Computed properties of SrPb2O2Cl2 (C2/m)

The starting structure is a calculated one, made by putting other elements into a structure from the Materials Project or the Crystallography Open Database and relaxing it with the learned potential PET-OMat.

Method
Our DFT code relaxed the cell in r2SCAN+rVV10, with our DFT code's soft PAW datasets, plane waves to 500 eV, Gaussian smearing of 0.02 eV. That geometry also served for the hybrid HSE06 (our DFT code). A copy was also relaxed with rVV10 (our DFT code).

Computing times, on virtual CPUs of a shared AMD EPYC server
Method | k-points | One run
r2SCAN+rVV10 (our DFT code) | 7×7×7 | 1.8 min on 1 CPU
r2SCAN+rVV10 (VASP) | 7×7×7 | not given
rVV10 (our DFT code) | 7×7×7 | 49 s on 1 CPU
r2SCAN (our DFT code) | 7×7×7 | 49 s on 1 CPU
mTASK (VASP) | 7×7×7 | not given
HSE06 (our DFT code) | 4×4×4 | 68 s on 1 CPU
CAM-B3LYP (our DFT code) | 4×4×4 | 98 s on 1 CPU
HSE06+BSE (VASP) | 7×7×7 | not given
One run is the wall time to compute the 7-atom cell from scratch, at fixed geometry with those k-points, plus any analysis of its bands, orbitals and charges, which differs between methods. The time of a method with +BSE in its name includes its semilocal bands and screening, but not the run whose gap it borrows.

Spin-orbit coupling is left out of the properties listed below, though the crystal holds Pb.

Structure
The crystal is monoclinic (C2/m). Its primitive cell in extended XYZ format, in Å:
7
Lattice="0 -3.8803 0 -6.7195 1.9401 0.1972 -1.9219 1.9401 -6.3416" pbc="T T T"
O -6.245 0 -5.736
O -2.397 0 -0.408
Cl -6.14 0 -1.834
Cl -2.501 0 -4.31
Sr 0 0 0
Pb -3.272 -1.94 -1.403
Pb -5.37 1.94 -4.741

Stability
At 0 K, r2SCAN+rVV10 finds no imaginary vibration at the zone centre.

Properties
Property | r2SCAN+rVV10 | HSE06 | rVV10
Band gap (eV) | 2.76 | 3.38 | 2.22
Formation energy (eV/atom) | −1.957 | n/a | −1.889
Volume per atom (Å³) | 23.83 | n/a | 24.48
Bulk modulus (GPa) | n/a | n/a | 29
Harmonic-mean electron mass (m_e) | 0.566 | n/a | 0.559

In r2SCAN+rVV10 the gap is indirect; the valence edge is mainly O p and Pb s; the conduction edge is mainly Pb p. CAM-B3LYP typically makes a semiconductor's gap 2.5 eV too wide. The hybrid CAM-B3LYP in our DFT code disagrees on the band gap, giving 6.18 eV. Excitons were added by the Bethe-Salpeter equation (HSE06+BSE, in VASP), on r2SCAN bands moved rigidly to the gap of HSE06. In tests, such excitons' binding energies lay 10 to 90% above those of published calculations. The ions are held still. In a polar crystal their screening weakens the real binding, at times severalfold if it is well under 1 eV. The equation's k-mesh and limited bands can put its refractive index 5% off, or 10% near the absorption edge. HSE06's gap is often 1 to 3 eV too narrow in a wide-gap crystal, and about 1 eV in a thin film, which puts the excitons too low by as much, and an index up to 15% too high. In HSE06+BSE, the lowest direct exciton's binding energy is 0.57 eV, the lowest bright exciton's energy is 2.95 eV and the mean refractive index at 589 nm is 2.23. The binding energy counts from the smallest direct gap, and that exciton is dark or weak.